Relaxed structures: CdZnAsCl

Hydrostatic pressure was applied to CdZnAsCl. The atoms and the lattice relaxed at each pressure.

CdZnAsCl (R3m), relaxed in PBEsol (GPAW):
{"group": "R3m", "cell": {"a": 4.127, "c": 20.631}, "sites": [["As", "3a", 0, 0, 0.1375], ["Cd", "3a", 0, 0, 0.015], ["Cl", "3a", 0, 0, 0.621], ["Zn", "3a", 0, 0, 0.4765]]}

CdZnAsCl (R3m), at 0.5 GPa, relaxed in PBEsol (GPAW):
{"group": "R3m", "cell": {"a": 4.116, "c": 20.396}, "sites": [["As", "3a", 0, 0, 0.8619], ["Cd", "3a", 0, 0, 0.9855], ["Cl", "3a", 0, 0, 0.38], ["Zn", "3a", 0, 0, 0.5226]]}

CdZnAsCl (R3m), at 1 GPa, relaxed in PBEsol (GPAW):
{"group": "R3m", "cell": {"a": 4.106, "c": 20.214}, "sites": [["As", "3a", 0, 0, 0.8614], ["Cd", "3a", 0, 0, 0.9858], ["Cl", "3a", 0, 0, 0.3807], ["Zn", "3a", 0, 0, 0.5221]]}

CdZnAsCl (R3m), at 1.5 GPa, relaxed in PBEsol (GPAW):
{"group": "R3m", "cell": {"a": 4.096, "c": 20.064}, "sites": [["As", "3a", 0, 0, 0.1391], ["Cd", "3a", 0, 0, 0.014], ["Cl", "3a", 0, 0, 0.6189], ["Zn", "3a", 0, 0, 0.478]]}

CdZnAsCl (R3m), at 2 GPa, relaxed in PBEsol (GPAW):
{"group": "R3m", "cell": {"a": 4.087, "c": 19.931}, "sites": [["As", "3a", 0, 0, 0.8604], ["Cd", "3a", 0, 0, 0.9862], ["Cl", "3a", 0, 0, 0.3814], ["Zn", "3a", 0, 0, 0.5221]]}
